Relaxed structures: NaCdO2

The amount of Mn in NaCdO2 was varied, by putting it in place of one Cd atom in cells of 28 and 16 atoms. In each cell the atoms and the lattice relaxed.

NaCdO2 (R-3m), relaxed in PBEsol (VASP) (doubtful):
{"group": "R-3m", "cell": {"a": 3.292, "c": 16.407}, "sites": [["Cd", "3b", 0, 0, 0.5], ["Na", "3a", 0, 0, 0], ["O", "6c", 0, 0, 0.241]]}

Mn substituting for Cd in NaCdO2 (R-3m), 14.3% Mn, spin-polarized, relaxed in PBEsol (VASP):
{"group": "R-3", "cell": {"a": 8.65, "c": 16.181}, "sites": [["Cd", "18f", 0.0495, 0.2386, 0.1663], ["Mn", "3b", 0, 0, 0.5], ["Na", "3a", 0, 0, 0], ["Na", "18f", 0.0495, 0.2356, 0.6666], ["O", "6c", 0, 0, 0.2448], ["O", "18f", 0.0385, 0.1936, 0.4339], ["O", "18f", 0.0425, 0.242, 0.9092]]}

Mn substituting for Cd in NaCdO2 (R-3m), 25% Mn, spin-polarized, relaxed in PBEsol (VASP) (doubtful):
{"group": "R-3m", "cell": {"a": 6.486, "c": 15.96}, "sites": [["Cd", "9d", 0, 0.5, 0.5], ["Mn", "3b", 0, 0, 0.5], ["Na", "3a", 0, 0, 0], ["Na", "9e", 0, 0.5, 0], ["O", "6c", 0, 0, 0.2392], ["O", "18h", 0.054, 0.527, 0.2355]]}
